Co2Pb3 (P-3m1)

Co2Pb3 was derived from Co2Ga3 (P-3m1) by replacing Ga by Al, then replacing Al by Pb.

The geometry is from r2SCAN (VASP, 450 eV cutoff) under symmetry constraints. Single-point runs followed with PBEsol+SOC (VASP). Values from PBEsol (VASP) and the machine-learned potential PET-OMat-S follow a separate relaxation.

Computing times, on virtual CPUs of a shared AMD EPYC server
Method | k-points | One run
r2SCAN (VASP) | 12×12×8 | not given
r2SCAN (GPAW) | 12×12×8 | 10 min on 8 CPUs
PBEsol (VASP) | 12×12×8 | not given
PBEsol+SOC (VASP) | 12×12×8 | not given
r2SCAN+rVV10 (VASP) | 12×12×8 | not given
RPA@PBEsol (VASP) | n/a | not given
PET-OMat-S | n/a | under 1 s on 1 CPU
One run is the wall time to compute the 5-atom cell from scratch, at fixed geometry with those k-points, plus any analysis of its bands, orbitals and charges, which differs between methods. The RPA's time for a cell covers about twenty starts of its program, on the primitive cell and several k-meshes, which count as one run.

A machine-learned potential finds that this structure, once disturbed, distorts and gains at least 80 meV per atom. r2SCAN tends to overstate a metal's moments. The density of states is a broadened average over interpolated bands, and can be 20% or more from the value at the Fermi level itself. The spins were started parallel, and another order may lie lower.

The crystal is trigonal (P-3m1). Its primitive cell in POSCAR format:
Co2Pb3
1.0
0 2.403 -4.1621
0 2.403 4.1621
5.3878 0 0
Co Pb
2 3
Direct
0.3333 0.6667 0.126
0.6667 0.3333 0.874
0 0 0
0.3333 0.6667 0.6425
0.6667 0.3333 0.3575

At 0 K, PET-OMat-S finds almost no stiffness against one strain. In r2SCAN it is unstable against its elements. The RPA's numerical error is about 5 meV per atom in a crystal with a clear gap and 15 in one without, or at times three times that, so it doesn't resolve smaller differences. Its formation energies count from magnetic elements whose own energies can be 0.1 to 0.2 eV per atom off. In RPA@PBEsol (VASP), at the r2SCAN geometry and so with some strain energy, this crystal's formation energy from the elements is 0.412 eV/atom.

Property | r2SCAN | PBEsol | PBEsol+SOC | PET-OMat-S
Formation energy (eV/atom) | 0.485 | 0.396 | n/a | 0.425
Spin moment per atom (μB) | 0.53 | 0.06 | 0.26 | n/a
Volume per atom (Å³) | 21.55 | 19.78 | n/a | 21.43
Density of states at E_F (states/eV per atom) | 0.71 | 0.86 | 0.89 | n/a

It has no band gap in r2SCAN, and the states at the Fermi level are mainly Co d. GAM in the program VASP disagrees on the density of states at E_F, giving 1.44 states/eV per atom. The force field EAM disagrees on the volume per atom, giving 23.47 Å³.